TeSe3O8 (Ama2)

TeSe3O8 was derived from SeO2 (Pbam) by replacing 25% of the Se by Te in an ordered pattern.

How was it computed?
The DFT code relaxed the cell in r2SCAN+D3(BJ), with the DFT code's soft PAW datasets, plane waves to 500 eV, Gaussian smearing of 0.02 eV. A copy was also relaxed with the hybrid HSE06+D3(BJ).

Computing times, on virtual CPUs of a shared AMD EPYC server
Method | k-points | One run
r2SCAN+D3(BJ) | 3×3×4 | 89 s on 1 CPU
r2SCAN+D4 | 3×3×4 | 81 s on 1 CPU
HSE06+D3(BJ) | 2×2×3 | 66 s on 2 CPUs
One run is the wall time to compute the 24-atom cell from scratch, at fixed geometry with those k-points, plus any analysis of its bands, orbitals and charges, which differs between methods. Semilocal runs correct the energies, forces and stresses of HSE06+D3(BJ) for a coarse k-mesh, and a single run's time leaves them out.

Spin-orbit coupling is left out of the properties listed below, though the crystal holds Te. HSE06+D3(BJ): In tests on layered crystals, this functional made a layer's own lattice about 1% too small, and put the layers about 3% too close. The HSE06+D3(BJ) k-mesh is coarse, which can put its gap about 0.05 eV off.

What does the calculation predict?
Band gap (eV): r2SCAN+D3(BJ) gives 3.59, HSE06+D3(BJ) gives 4.66
Formation energy (eV/atom): r2SCAN+D3(BJ) gives −0.807, HSE06+D3(BJ) gives −0.727
Volume per atom (Å³): r2SCAN+D3(BJ) gives 15.03, HSE06+D3(BJ) gives 14.68
Harmonic-mean electron mass (m_e): r2SCAN+D3(BJ) gives 0.701, HSE06+D3(BJ) gives 0.660

In r2SCAN+D3(BJ) the gap is indirect; the valence edge is mainly O p; the conduction edge is mainly Se p and O p.

What is known of its stability?
At 0 K, r2SCAN+D3(BJ) finds no imaginary vibration at the zone centre, though rVV10 in a DFT program finds it unstable, with imaginary vibration at the zone centre (down to 30i cm⁻¹).

Where are the atoms?
The crystal is orthorhombic, Ama2 (No. 40), with a = 5.136 Å, b = 11.882 Å, c = 11.821 Å. Its sites are O 4b (1/4, 0.1340, 0.6988), 4b (3/4, 0.1311, 0.3009), 4b (1/4, 0.3114, 0.3630), 4b (1/4, 0.1898, 0.1358), 8c (0.005, 0.1436, 0.5066), 4a (0, 0, 0.1341), 4a (0, 0, 0.8579); Te 4b (3/4, 0.2294, 0.4179); Se 4b (1/4, 0.2135, 0.5847), 4b (1/4, 0.0746, 0.2116), 4b (1/4, 0.4235, 0.2821).